Relaxed structures: Ga2AlN2P

In Ga2AlN2P, one N atom in 12 (site 4 of 4) was replaced by C or O. All runs used one cell of 36 atoms, in which the atoms and the lattice relaxed.

C substituting for N (site 4 of 4) in Ga2AlN2P (P3m1), 1 in 12, relaxed in PBE:
{"group": "P31m", "cell": {"a": 5.857, "c": 16.97}, "sites": [["Al", "1a", 0, 0, 0.9906], ["Al", "2b", "1/3", "2/3", 0.9931], ["Al", "3c", 0, 0.3328, 0.1306], ["C", "1a", 0, 0, 0.815], ["Ga", "1a", 0, 0, 0.3409], ["Ga", "1a", 0, 0, 0.6993], ["Ga", "2b", "1/3", "2/3", 0.3399], ["Ga", "2b", "1/3", "2/3", 0.6991], ["Ga", "3c", 0, 0.3299, 0.8471], ["Ga", "3c", 0, 0.3345, 0.4917], ["N", "1a", 0, 0, 0.1046], ["N", "1a", 0, 0, 0.4571], ["N", "2b", "1/3", "2/3", 0.1062], ["N", "2b", "1/3", "2/3", 0.4561], ["N", "2b", "1/3", "2/3", 0.8144], ["N", "3c", 0, 0.3373, 0.9669], ["P", "3c", 0, 0.3324, 0.274], ["P", "3c", 0, 0.333, 0.6313]]}

O substituting for N (site 4 of 4) in Ga2AlN2P (P3m1), 1 in 12, relaxed in PBE:
{"group": "P31m", "cell": {"a": 5.926, "c": 16.894}, "sites": [["Al", "1a", 0, 0, 0.9935], ["Al", "2b", "1/3", "2/3", 0.9942], ["Al", "3c", 0, 0.333, 0.1352], ["Ga", "1a", 0, 0, 0.3399], ["Ga", "1a", 0, 0, 0.692], ["Ga", "2b", "1/3", "2/3", 0.3396], ["Ga", "2b", "1/3", "2/3", 0.695], ["Ga", "3c", 0, 0.3336, 0.4905], ["Ga", "3c", 0, 0.3457, 0.8467], ["N", "1a", 0, 0, 0.1058], ["N", "1a", 0, 0, 0.4572], ["N", "2b", "1/3", "2/3", 0.1063], ["N", "2b", "1/3", "2/3", 0.4568], ["N", "2b", "1/3", "2/3", 0.813], ["N", "3c", 0, 0.3333, 0.9644], ["O", "1a", 0, 0, 0.8143], ["P", "3c", 0, 0.333, 0.2763], ["P", "3c", 0, 0.3354, 0.6326]]}
